Relaxed structures: SiSn

In SiSn, every Sn atom was replaced by C or Ge. Each began in the structure of SiSn, and the atoms and the lattice relaxed within its symmetry.

SiGe (P-3m1), held on the lattice of SiSn, relaxed in PBE (VASP):
{"group": "P-3m1", "cell": {"a": 4.209, "c": 7.183}, "sites": [["Ge", "2d", "1/3", "2/3", 0.0674], ["Si", "2d", "1/3", "2/3", 0.4417]]}
